Relaxed structures: Ru7Ge2Si5

The amount of Ga in Ru7Ge2Si5 was varied, by putting it in place of one Si atom (site 2 of 3) in cells of 28 and 14 atoms. In each cell the atoms and the lattice relaxed.

Ru7Ge2Si5 (P4/mmm), relaxed in r2SCAN+rVV10 (our DFT code):
{"group": "P4/mmm", "cell": {"a": 2.932, "c": 20.604}, "sites": [["Ge", "2h", 0.5, 0.5, 0.2148], ["Ru", "1a", 0, 0, 0], ["Ru", "2g", 0, 0, 0.1399], ["Ru", "2g", 0, 0, 0.2899], ["Ru", "2g", 0, 0, 0.4298], ["Si", "1d", 0.5, 0.5, 0.5], ["Si", "2h", 0.5, 0.5, 0.0705], ["Si", "2h", 0.5, 0.5, 0.3591]]}

Ru7Ge2Si5 (P4/mmm), relaxed in AM05 (SIESTA):
{"group": "P4/mmm", "cell": {"a": 2.932, "c": 20.64}, "sites": [["Ge", "2h", 0.5, 0.5, 0.2149], ["Ru", "1a", 0, 0, 0], ["Ru", "2g", 0, 0, 0.1395], ["Ru", "2g", 0, 0, 0.2904], ["Ru", "2g", 0, 0, 0.43], ["Si", "1d", 0.5, 0.5, 0.5], ["Si", "2h", 0.5, 0.5, 0.0704], ["Si", "2h", 0.5, 0.5, 0.3593]]}

Ga substituting for Si (site 2 of 3) in Ru7Ge2Si5 (P4/mmm), 10% Ga, relaxed in r2SCAN (our DFT code):
{"group": "I4/mmm", "cell": {"a": 4.159, "c": 41.382}, "sites": [["Ga", "2b", 0, 0, 0.5], ["Ge", "4e", 0, 0, 0.1427], ["Ge", "4e", 0, 0, 0.3574], ["Ru", "4d", 0, 0.5, 0.25], ["Ru", "8g", 0, 0.5, 0.0365], ["Ru", "8g", 0, 0.5, 0.1059], ["Ru", "8g", 0, 0.5, 0.1804], ["Si", "2a", 0, 0, 0], ["Si", "4e", 0, 0, 0.0705], ["Si", "4e", 0, 0, 0.2148], ["Si", "4e", 0, 0, 0.2852], ["Si", "4e", 0, 0, 0.43]]}

Ga substituting for Si (site 2 of 3) in Ru7Ge2Si5 (P4/mmm), 10% Ga, relaxed in PBEsol (our DFT code):
{"group": "I4/mmm", "cell": {"a": 4.152, "c": 41.299}, "sites": [["Ga", "2b", 0, 0, 0.5], ["Ge", "4e", 0, 0, 0.1427], ["Ge", "4e", 0, 0, 0.3574], ["Ru", "4d", 0, 0.5, 0.25], ["Ru", "8g", 0, 0.5, 0.0364], ["Ru", "8g", 0, 0.5, 0.1059], ["Ru", "8g", 0, 0.5, 0.1803], ["Si", "2a", 0, 0, 0], ["Si", "4e", 0, 0, 0.0706], ["Si", "4e", 0, 0, 0.2148], ["Si", "4e", 0, 0, 0.2853], ["Si", "4e", 0, 0, 0.43]]}

Ga substituting for Si (site 2 of 3) in Ru7Ge2Si5 (P4/mmm), 10% Ga, relaxed in r2SCAN+rVV10 (our DFT code):
{"group": "I4/mmm", "cell": {"a": 4.15, "c": 41.287}, "sites": [["Ga", "2b", 0, 0, 0.5], ["Ge", "4e", 0, 0, 0.1427], ["Ge", "4e", 0, 0, 0.3574], ["Ru", "4d", 0, 0.5, 0.25], ["Ru", "8g", 0, 0.5, 0.0364], ["Ru", "8g", 0, 0.5, 0.1059], ["Ru", "8g", 0, 0.5, 0.1803], ["Si", "2a", 0, 0, 0], ["Si", "4e", 0, 0, 0.0705], ["Si", "4e", 0, 0, 0.2148], ["Si", "4e", 0, 0, 0.2852], ["Si", "4e", 0, 0, 0.43]]}

Ga substituting for Si (site 2 of 3) in Ru7Ge2Si5 (P4/mmm), 20% Ga, relaxed in r2SCAN (our DFT code):
14
Lattice="2.9448 0 0 0 2.9448 0 0 0 20.7715" pbc="T T T"
Ru 0 0 0
Si 1.472 1.472 1.461
Ru 0 0 2.874
Ge 1.472 1.472 4.457
Ru 0 0 5.94
Si 1.472 1.472 7.465
Ru 0 0 8.796
Ga 1.472 1.472 10.386
Ru 0 0 11.975
Si 1.472 1.472 13.307
Ru 0 0 14.831
Ge 1.472 1.472 16.314
Ru 0 0 17.898
Si 1.472 1.472 19.31

Ga substituting for Si (site 2 of 3) in Ru7Ge2Si5 (P4/mmm), 20% Ga, relaxed in PBEsol (our DFT code):
14
Lattice="2.94 0 0 0 2.94 0 0 0 20.7205" pbc="T T T"
Ru 0 0 0
Si 1.47 1.47 1.46
Ru 0 0 2.872
Ge 1.47 1.47 4.446
Ru 0 0 5.926
Si 1.47 1.47 7.446
Ru 0 0 8.779
Ga 1.47 1.47 10.36
Ru 0 0 11.942
Si 1.47 1.47 13.275
Ru 0 0 14.795
Ge 1.47 1.47 16.275
Ru 0 0 17.849
Si 1.47 1.47 19.26

Ga substituting for Si (site 2 of 3) in Ru7Ge2Si5 (P4/mmm), 20% Ga, relaxed in r2SCAN+rVV10 (our DFT code):
14
Lattice="2.9384 0 0 0 2.9384 0 0 0 20.7183" pbc="T T T"
Ru 0 0 0
Si 1.469 1.469 1.458
Ru 0 0 2.87
Ge 1.469 1.469 4.446
Ru 0 0 5.926
Si 1.469 1.469 7.446
Ru 0 0 8.777
Ga 1.469 1.469 10.359
Ru 0 0 11.941
Si 1.469 1.469 13.272
Ru 0 0 14.792
Ge 1.469 1.469 16.272
Ru 0 0 17.849
Si 1.469 1.469 19.26

Ga substituting for Si (site 2 of 3) in Ru7Ge2Si5 (P4/mmm), 20% Ga, relaxed in HSE06 (our DFT code):
14
Lattice="2.9353 0 0 0 2.9353 0 0 0 20.6542" pbc="T T T"
Ru 0 0 0
Si 1.468 1.468 1.451
Ru 0 0 2.857
Ge 1.468 1.468 4.424
Ru 0 0 5.9
Si 1.468 1.468 7.413
Ru 0 0 8.738
Ga 1.468 1.468 10.327
Ru 0 0 11.917
Si 1.468 1.468 13.241
Ru 0 0 14.754
Ge 1.468 1.468 16.23
Ru 0 0 17.797
Si 1.468 1.468 19.203

Ga substituting for Si (site 2 of 3) in Ru7Ge2Si5 (P4/mmm), 20% Ga, relaxed in AM05 (SIESTA):
14
Lattice="2.94 0 0 0 2.94 0 0 0 20.7381" pbc="T T T"
Ru 0 0 0
Si 1.47 1.47 1.457
Ru 0 0 2.868
Ge 1.47 1.47 4.446
Ru 0 0 5.938
Si 1.47 1.47 7.448
Ru 0 0 8.786
Ga 1.47 1.47 10.369
Ru 0 0 11.952
Si 1.47 1.47 13.29
Ru 0 0 14.8
Ge 1.47 1.47 16.292
Ru 0 0 17.87
Si 1.47 1.47 19.281
